Relaxed structures: CdGa2Se4

In CdGa2Se4, one Cd atom in 5 was replaced by Al or Bi. All runs used one cell of 35 atoms, in which the atoms and the lattice relaxed.

Al substituting for Cd in CdGa2Se4 (I-4), 1 in 5, relaxed in PBE (VASP):
{"group": "I-4", "cell": {"a": 13.054, "c": 11.104}, "sites": [["Al", "2a", 0, 0, 0], ["Cd", "8g", 0.0973, 0.699, 0.4977], ["Ga", "2b", 0, 0, 0.5], ["Ga", "2c", 0, 0.5, 0.25], ["Ga", "8g", 0.0944, 0.1997, 0.7497], ["Ga", "8g", 0.1017, 0.7013, 0.9935], ["Se", "8g", 0.0387, 0.3518, 0.8608], ["Se", "8g", 0.0498, 0.8522, 0.1241], ["Se", "8g", 0.0542, 0.8619, 0.6369], ["Se", "8g", 0.066, 0.3505, 0.3614], ["Se", "8g", 0.2435, 0.7493, 0.8567]]}

Bi substituting for Cd in CdGa2Se4 (I-4), 1 in 5, spin-polarized, relaxed in PBE (VASP):
{"group": "I-4", "cell": {"a": 13.475, "c": 10.732}, "sites": [["Bi", "2a", 0, 0, 0], ["Cd", "8g", 0.1046, 0.7033, 0.4966], ["Ga", "2b", 0, 0, 0.5], ["Ga", "2d", 0, 0.5, 0.75], ["Ga", "8g", 0.1, 0.2004, 0.2485], ["Ga", "8g", 0.1023, 0.689, 0.0007], ["Se", "8g", 0.0405, 0.3484, 0.1383], ["Se", "8g", 0.0468, 0.8627, 0.3592], ["Se", "8g", 0.0522, 0.3501, 0.6376], ["Se", "8g", 0.057, 0.8257, 0.8613], ["Se", "8g", 0.2373, 0.7443, 0.1373]]}
